Relaxed structures: FeCo7

In FeCo7, every Fe atom was replaced by Mo or Ru. Each began in the structure of FeCo7, and the atoms and the lattice relaxed within its symmetry.

FeCo7 (Pmmm), spin-polarized, relaxed in PBEsol (VASP):
{"group": "Pmmm", "cell": {"a": 2.457, "b": 4.91, "c": 6.952}, "sites": [["Co", "1c", 0, 0, 0.5], ["Co", "1e", 0, 0.5, 0], ["Co", "1g", 0, 0.5, 0.5], ["Co", "4v", 0.5, 0.2524, 0.2531], ["Fe", "1a", 0, 0, 0]]}

MoCo7 (Pmmm), spin-polarized, relaxed in PBEsol (VASP):
{"group": "Pmmm", "cell": {"a": 2.507, "b": 4.993, "c": 6.952}, "sites": [["Co", "1c", 0, 0, 0.5], ["Co", "1e", 0, 0.5, 0], ["Co", "1g", 0, 0.5, 0.5], ["Co", "4v", 0.5, 0.2587, 0.2599], ["Mo", "1a", 0, 0, 0]]}

RuCo7 (Pmmm), spin-polarized, relaxed in PBEsol (VASP):
{"group": "Pmmm", "cell": {"a": 2.489, "b": 4.972, "c": 6.973}, "sites": [["Co", "1c", 0, 0, 0.5], ["Co", "1e", 0, 0.5, 0], ["Co", "1g", 0, 0.5, 0.5], ["Co", "4v", 0.5, 0.2562, 0.2574], ["Ru", "1a", 0, 0, 0]]}

MoCo7 (Pmmm), held on the lattice of FeCo7, spin-polarized, relaxed in r2SCAN (VASP):
{"group": "Pmmm", "cell": {"a": 2.486, "b": 4.971, "c": 7.076}, "sites": [["Co", "1c", 0, 0, 0.5], ["Co", "1e", 0, 0.5, 0], ["Co", "1g", 0, 0.5, 0.5], ["Co", "4v", 0.5, 0.2591, 0.2629], ["Mo", "1a", 0, 0, 0]]}

MoCo7 (Pmmm), held on the lattice of FeCo7, spin-polarized, relaxed in PBEsol (VASP):
{"group": "Pmmm", "cell": {"a": 2.457, "b": 4.91, "c": 6.952}, "sites": [["Co", "1c", 0, 0, 0.5], ["Co", "1e", 0, 0.5, 0], ["Co", "1g", 0, 0.5, 0.5], ["Co", "4v", 0.5, 0.2583, 0.2598], ["Mo", "1a", 0, 0, 0]]}
